Relaxed structures: Au3Cu7Ga4

One point defect at a time was put into Au3Cu7Ga4: Cu vacancy (next to 1 Au, 6 Cu and 4 Ga); Au-on-Ga antisite (next to 4 Au and 6 Cu). The perfect cell has 28 atoms. Its lattice was held, and the atoms relaxed.

Au3Cu7Ga4 (P-1), relaxed in r2SCAN:
{"group": "P-1", "cell": {"a": 4.079, "b": 6.469, "c": 8.094, "alpha": 86.99, "beta": 75.41, "gamma": 71.62}, "sites": [["Au", "1h", 0.5, 0.5, 0.5], ["Au", "2i", 0.4506, 0.8429, 0.258], ["Cu", "1a", 0, 0, 0], ["Cu", "2i", 0.1652, 0.1739, 0.4936], ["Cu", "2i", 0.258, 0.5599, 0.9241], ["Cu", "2i", 0.354, 0.2038, 0.0879], ["Ga", "2i", 0.0958, 0.5529, 0.2567], ["Ga", "2i", 0.2193, 0.8559, 0.7057]]}

Au3Cu7Ga4 (P-1), relaxed in PBEsol:
{"group": "P-1", "cell": {"a": 4.078, "b": 6.439, "c": 8.009, "alpha": 86.6, "beta": 75.25, "gamma": 71.54}, "sites": [["Au", "1h", 0.5, 0.5, 0.5], ["Au", "2i", 0.4478, 0.8425, 0.26], ["Cu", "1a", 0, 0, 0], ["Cu", "2i", 0.1659, 0.1791, 0.4911], ["Cu", "2i", 0.2584, 0.5601, 0.923], ["Cu", "2i", 0.3547, 0.2031, 0.0876], ["Ga", "2i", 0.0947, 0.5538, 0.2558], ["Ga", "2i", 0.2185, 0.8588, 0.704]]}

A neutral Cu vacancy (next to 1 Au, 6 Cu and 4 Ga) in Au3Cu7Ga4 (P-1), 28-atom cell, relaxed in r2SCAN:
27
Lattice="6.1392 -2.0394 0.0024 0.2265 2.0394 7.8297 0 -8.1575 0" pbc="T T T"
Cu 3.442 -6.142 0.662
Ga 2.168 -4.09 0.724
Cu 4.971 -8.166 0.776
Cu 3.425 -2.011 0.779
Cu 4.8 -4.08 0.866
Ga 2.845 -8.124 2.113
Au 1.054 -2.073 2.097
Au 1.068 -6.079 2.204
Ga 5.404 -6.107 2.31
Ga 5.424 -2.045 2.288
Au 3.313 -6.107 3.932
Cu 5.24 -4.056 3.923
Au 3.275 -1.982 3.932
Cu 5.214 -8.171 3.958
Cu 1.383 -4.036 4.009
Cu 1.203 -0.041 4.012
Ga 1.198 -6.093 5.533
Ga 1.264 -2.065 5.608
Au 5.407 -6.094 5.832
Ga 3.514 -4.058 5.847
Au 5.378 -2.087 5.85
Ga 3.691 -0.057 6.033
Cu 1.496 -0.026 7.179
Cu 2.934 -6.126 7.323
Cu 1.431 -4.075 7.301
Cu 6.023 -4.035 7.592
Cu 6.011 -0.062 7.574

A neutral Cu vacancy (next to 1 Au, 6 Cu and 4 Ga) in Au3Cu7Ga4 (P-1), 28-atom cell, relaxed in PBEsol:
27
Lattice="6.1079 -2.0389 -0.0169 0.2007 2.0389 7.7425 0 -8.1555 0" pbc="T T T"
Cu 3.41 -6.143 0.691
Ga 2.152 -4.09 0.742
Cu 3.412 -2.009 0.749
Cu 4.947 -8.162 0.759
Cu 4.773 -4.077 0.818
Ga 2.838 -8.128 2.1
Au 1.049 -2.038 2.051
Au 1.05 -6.107 2.218
Ga 5.396 -6.094 2.261
Ga 5.415 -2.052 2.259
Au 3.26 -2.059 3.836
Cu 5.093 -8.156 3.857
Au 3.286 -6.043 3.876
Cu 5.231 -4.065 3.88
Cu 1.352 -4.014 3.919
Cu 1.246 -0.079 4.023
Ga 1.145 -6.076 5.426
Ga 1.272 -2.097 5.556
Au 5.356 -6.119 5.743
Au 5.321 -2.048 5.743
Ga 3.507 -4.042 5.822
Ga 3.622 -0.05 5.931
Cu 1.449 -0.034 7.079
Cu 2.877 -6.119 7.233
Cu 1.386 -4.067 7.243
Cu 5.923 -4.033 7.449
Cu 5.989 -0.058 7.484

A neutral Au-on-Ga antisite (next to 4 Au and 6 Cu) in Au3Cu7Ga4 (P-1), 28-atom cell, relaxed in r2SCAN:
28
Lattice="6.1392 -2.0394 0.0024 0.2265 2.0394 7.8297 0 -8.1575 0" pbc="T T T"
Cu 0.184 -4.054 0.253
Cu 5.043 -8.3 0.401
Cu 3.604 -6.111 0.408
Cu 0.652 -8.175 0.527
Cu 3.306 -2.03 0.575
Cu 4.947 -3.967 0.667
Au 0.952 -5.991 2.046
Ga 2.87 -4.139 2.016
Au 3.009 -8.067 2.063
Au 1.004 -2.153 2.052
Ga 5.108 -1.951 2.256
Ga 5.099 -6.159 2.395
Cu 5.115 -4 3.769
Cu 5.167 -8.228 3.92
Cu 1.184 -4.07 3.941
Cu 0.999 0.003 3.878
Au 3.04 -2.012 4.024
Au 2.888 -6.148 4.14
Au 5.317 -6.048 5.599
Ga 0.922 -2.037 5.589
Ga 3.48 -4.046 5.724
Ga 0.776 -6.101 5.787
Au 5.294 -2.106 5.812
Ga 3.624 -0.026 5.884
Cu 2.989 -6.104 7.063
Cu 1.433 -4.066 7.133
Cu 1.414 -0.001 7.094
Cu 2.894 -2.042 7.216

A neutral Au-on-Ga antisite (next to 4 Au and 6 Cu) in Au3Cu7Ga4 (P-1), 28-atom cell, relaxed in PBEsol:
28
Lattice="6.1079 -2.0389 -0.0169 0.2007 2.0389 7.7425 0 -8.1555 0" pbc="T T T"
Cu 0.186 -4.052 0.253
Cu 5.014 -8.295 0.39
Cu 3.585 -6.109 0.394
Cu 0.639 -8.177 0.512
Cu 4.923 -3.966 0.647
Cu 3.291 -2.031 0.568
Au 2.967 -8.064 2.023
Au 0.948 -6 2.031
Ga 2.834 -4.142 1.974
Au 0.999 -2.145 2.038
Ga 5.096 -1.949 2.227
Ga 5.083 -6.166 2.365
Cu 5.063 -4 3.696
Cu 5.111 -8.222 3.853
Cu 1.187 -4.073 3.914
Cu 1.01 0.009 3.871
Au 3.023 -2.001 3.957
Au 2.877 -6.15 4.076
Au 5.27 -6.037 5.517
Ga 0.894 -2.034 5.513
Ga 3.431 -4.048 5.638
Ga 0.744 -6.102 5.708
Au 5.232 -2.114 5.726
Ga 3.582 -0.022 5.805
Cu 2.949 -6.102 6.976
Cu 1.398 -4.064 7.049
Cu 1.381 -0.003 7.003
Cu 2.858 -2.041 7.119
